Relaxed structures: In2SeS

Sheets with different numbers of (0001) layers were taken from layered In2SeS, stacked as in the bulk. Each sheet stands free in vacuum, and its atoms and in-plane lattice relaxed.

A sheet of In2SeS (P-3m1), 2 layers, relaxed in PBE+D3(BJ) (Quantum ESPRESSO):
8
Lattice="3.95 0 0 -1.975 3.4208 0 0 0 26.4181" pbc="T T F"
Se 0 2.281 6.49
In 1.975 1.14 7.827
In 1.975 1.14 10.621
S 0 2.281 11.759
S 1.975 1.14 14.659
In 0 2.281 15.797
In 0 2.281 18.591
Se 1.975 1.14 19.928
